Trigonal CsLiAgF6 from first principles

This crystal was modelled from NaLiCuF6 (P312) by replacing Cu by Ag, then replacing Na by Cs.

Method
Structure relaxed by r2SCAN in our DFT code. Relaxed separately: the hybrid HSE06 (our DFT code).

Computing times, on virtual CPUs of a shared AMD EPYC server
Method | k-points | One run
r2SCAN (our DFT code) | 7×7×6 | 62 s on 1 CPU
rSCAN (VASP) | 7×7×6 | not given
MS0 (VASP) | 7×7×6 | not given
HSE03 (our DFT code) | 7×7×6 | 81 s on 6 CPUs
HSE06 (our DFT code) | 7×7×6 | 78 s on 6 CPUs
One run is the wall time to compute the 9-atom cell from scratch, at fixed geometry with those k-points, plus any analysis of its bands, orbitals and charges, which differs between methods.

The cell's proportions changed by 28% as it relaxed. A machine-learned potential finds that this structure, once disturbed, distorts and gains at least 5 meV per atom. HSE06 tends to make a metal's bands too wide and its moments too large, so a GGA is often nearer to measurement. The density of states is a broadened average over interpolated bands, and can be 20% or more from the value at the Fermi level itself. The k-mesh alone can make changes of about 3% in the density of states, so its trend here is hardly resolved. A review of the runs doubts the density of states, as the average over energy may be far from the value at the Fermi level itself, and can even change the other way.

Structure
The crystal is trigonal (P312). Its primitive cell in JSON:
{"lattice_angstrom": [[5.2869, 0.0, 0.0], [-2.6435, 4.5786, 0.0], [0.0, 0.0, 6.625]], "species": ["Li", "F", "F", "F", "F", "F", "F", "Cs", "Ag"], "fractional": [[0.3333, 0.6667, 0.5], [0.3747, 0.0073, 0.6683], [0.9927, 0.3674, 0.6683], [0.6326, 0.6253, 0.6683], [0.9927, 0.6253, 0.3317], [0.6326, 0.0073, 0.3317], [0.3747, 0.3674, 0.3317], [0.0, 0.0, 0.0], [0.6667, 0.3333, 0.5]]}

Properties
Formation energy (eV/atom): r2SCAN gives −1.944, HSE06 gives −1.694
Volume per atom (Å³): r2SCAN gives 17.82, HSE06 gives 18.25
Density of states at E_F (states/eV per atom): r2SCAN gives 1.09, HSE06 gives 0.87

It has no band gap in r2SCAN, and the states at the Fermi level are mainly F p and Ag d. It has none in HSE03 or HSE06 either. Local-orbital LDA in the program SIESTA disagrees on the volume per atom, giving 16.39 Å³.

Stability
At 0 K, r2SCAN finds it unstable, with imaginary vibration at the zone centre (down to 237i cm⁻¹), though local-orbital LDA in the program SIESTA finds no imaginary vibration at the zone centre.